Relaxed structures: Co2Pd

The amount of Cu in Co2Pd was varied, by putting it in place of one Pd atom in cells of 27 and 15 atoms. In each cell the atoms and the lattice relaxed.

Co2Pd (I4/mmm), spin-polarized, relaxed in PBEsol (VASP):
{"group": "I4/mmm", "cell": {"a": 2.607, "c": 10.514}, "sites": [["Co", "4e", 0, 0, 0.1781], ["Pd", "2b", 0, 0, 0.5]]}

Cu substituting for Pd in Co2Pd (I4/mmm), 11.1% Cu, spin-polarized, relaxed in PBEsol (VASP):
{"group": "I4/mmm", "cell": {"a": 7.772, "c": 10.538}, "sites": [["Co", "4e", 0, 0, 0.3219], ["Co", "16m", "1/6", "1/6", 0.178], ["Co", "16n", 0, 0.3339, 0.3224], ["Cu", "2a", 0, 0, 0], ["Pd", "8h", 0.167, 0.167, 0.5], ["Pd", "8i", 0, 0.3283, 0]]}

Cu substituting for Pd in Co2Pd (I4/mmm), 20% Cu, spin-polarized, relaxed in PBEsol (VASP):
{"group": "I4/m", "cell": {"a": 5.751, "c": 10.591}, "sites": [["Co", "4e", 0, 0, 0.1772], ["Co", "16i", 0.0994, 0.7008, 0.3222], ["Cu", "2b", 0, 0, 0.5], ["Pd", "8h", 0.1097, 0.6975, 0]]}
